Relaxed structures: Mn2SeSO8

In Mn2SeSO8, the spins of the Mn atoms were started parallel, alternating in sign from one plane of Mn to the next, or absent. Indices refer to the conventional cell of the ordered crystal (Amm2). The atoms, the lattice and the sizes of the moments relaxed in each state.

Mn2SeSO8 (Amm2), spins ferromagnetic, relaxed in r2SCAN (VASP):
{"group": "Amm2", "cell": {"a": 6.783, "b": 5.443, "c": 8.167}, "sites": [["Mn", "4c", 0.2554, 0, 0.0037], ["O", "4c", 0.2048, 0, 0.7522], ["O", "4c", 0.3212, 0, 0.2549], ["O", "4d", 0, 0.25, 0.0271], ["O", "4e", 0.5, 0.2237, 0.4616], ["S", "2b", 0.5, 0, 0.3546], ["Se", "2a", 0, 0, 0.6464]]}

Mn2SeSO8 (Amm2), spins ferromagnetic, relaxed in PBE (VASP):
{"group": "Amm2", "cell": {"a": 6.923, "b": 5.499, "c": 8.303}, "sites": [["Mn", "4c", 0.2547, 0, 0.0037], ["O", "4c", 0.2029, 0, 0.758], ["O", "4c", 0.3232, 0, 0.2496], ["O", "4d", 0, 0.2482, 0.0325], ["O", "4e", 0.5, 0.2236, 0.4558], ["S", "2b", 0.5, 0, 0.3493], ["Se", "2a", 0, 0, 0.6515]]}

Mn2SeSO8 (Amm2), spins ferromagnetic, relaxed in PBEsol+U (Quantum ESPRESSO):
{"group": "Amm2", "cell": {"a": 6.931, "b": 5.441, "c": 8.242}, "sites": [["Mn", "4c", 0.2555, 0, 0.0036], ["O", "4c", 0.202, 0, 0.7508], ["O", "4c", 0.3227, 0, 0.2555], ["O", "4d", 0, 0.25, 0.0281], ["O", "4e", 0.5, 0.2254, 0.4614], ["S", "2b", 0.5, 0, 0.3541], ["Se", "2a", 0, 0, 0.6473]]}

Mn2SeSO8 (Amm2), spins ferromagnetic, relaxed in PBEsol (CP2K):
{"group": "Amm2", "cell": {"a": 6.783, "b": 5.458, "c": 8.194}, "sites": [["Mn", "4c", 0.255, 0, 0.0031], ["O", "4c", 0.2096, 0, 0.7561], ["O", "4c", 0.3176, 0, 0.2516], ["O", "4d", 0, 0.243, 0.0273], ["O", "4e", 0.5, 0.2272, 0.4614], ["S", "2b", 0.5, 0, 0.3522], ["Se", "2a", 0, 0, 0.6488]]}

Mn2SeSO8 (Amm2), spins alternating (100) planes, relaxed in r2SCAN (VASP):
{"group": "Amm2", "cell": {"a": 6.755, "b": 5.448, "c": 8.174}, "sites": [["Mn", "4c", 0.244, 0, 0.0034], ["O", "4c", 0.1795, 0, 0.2546], ["O", "4c", 0.2946, 0, 0.7527], ["O", "4d", 0, 0.2234, 0.4613], ["O", "4e", 0.5, 0.2494, 0.0276], ["S", "2a", 0, 0, 0.3542], ["Se", "2b", 0.5, 0, 0.6465]]}

Mn2SeSO8 (Amm2), spins alternating (100) planes, relaxed in PBE (VASP):
{"group": "Amm2", "cell": {"a": 6.871, "b": 5.506, "c": 8.311}, "sites": [["Mn", "4c", 0.2448, 0, 0.0032], ["O", "4c", 0.178, 0, 0.2491], ["O", "4c", 0.2961, 0, 0.759], ["O", "4d", 0, 0.2232, 0.4554], ["O", "4e", 0.5, 0.2467, 0.033], ["S", "2a", 0, 0, 0.3489], ["Se", "2b", 0.5, 0, 0.6514]]}

Mn2SeSO8 (started in Amm2), spins alternating (100) planes, relaxed in PBEsol (CP2K):
{"group": "Cm", "cell": {"a": 8.196, "b": 5.479, "c": 6.701, "beta": 90.09}, "sites": [["Mn", "2a", 0.002, 0, 0.5047], ["Mn", "2a", 0.002, 0, 0.9941], ["O", "2a", 0.2507, 0, 0.5664], ["O", "2a", 0.2514, 0, 0.9353], ["O", "2a", 0.2577, 0.5, 0.4612], ["O", "2a", 0.2578, 0.5, 0.0384], ["O", "4b", 0.0279, 0.2394, 0.2491], ["O", "4b", 0.4613, 0.2263, 0.7506], ["S", "2a", 0.3518, 0, 0.7508], ["Se", "2a", 0.1481, 0.5, 0.2495]]}

Mn2SeSO8 (Amm2), no spin, relaxed in r2SCAN (VASP) (doubtful):
{"group": "Amm2", "cell": {"a": 5.446, "b": 5.915, "c": 8.082}, "sites": [["Mn", "4c", 0.2571, 0, 0.9967], ["O", "4c", 0.2531, 0, 0.7658], ["O", "4c", 0.2795, 0, 0.2536], ["O", "4d", 0, 0.188, 0.0134], ["O", "4e", 0.5, 0.2056, 0.4693], ["S", "2b", 0.5, 0, 0.3565], ["Se", "2a", 0, 0, 0.646]]}

Mn2SeSO8 (Amm2), no spin, relaxed in PBE (VASP):
{"group": "Amm2", "cell": {"a": 5.584, "b": 6.008, "c": 8.267}, "sites": [["Mn", "4c", 0.2506, 0, 0.997], ["O", "4c", 0.2522, 0, 0.7714], ["O", "4c", 0.2826, 0, 0.2502], ["O", "4d", 0, 0.1847, 0.0135], ["O", "4e", 0.5, 0.2033, 0.4646], ["S", "2b", 0.5, 0, 0.3528], ["Se", "2a", 0, 0, 0.6539]]}

Mn2SeSO8 (Amm2), no spin, relaxed in PBEsol+U (Quantum ESPRESSO):
{"group": "Amm2", "cell": {"a": 5.397, "b": 5.762, "c": 8.238}, "sites": [["Mn", "4c", 0.2642, 0, 0.9958], ["O", "4c", 0.2593, 0, 0.7663], ["O", "4c", 0.2755, 0, 0.2535], ["O", "4d", 0, 0.1929, 0.0104], ["O", "4e", 0.5, 0.2099, 0.4704], ["S", "2b", 0.5, 0, 0.3538], ["Se", "2a", 0, 0, 0.6533]]}

Mn2SeSO8 (Amm2), no spin, relaxed in PBEsol (CP2K):
{"group": "Amm2", "cell": {"a": 5.418, "b": 5.877, "c": 8.221}, "sites": [["Mn", "4c", 0.2577, 0, 0.9945], ["O", "4c", 0.2648, 0, 0.7722], ["O", "4c", 0.2745, 0, 0.2505], ["O", "4d", 0, 0.188, 0.0083], ["O", "4e", 0.5, 0.2082, 0.4708], ["S", "2b", 0.5, 0, 0.3534], ["Se", "2a", 0, 0, 0.654]]}
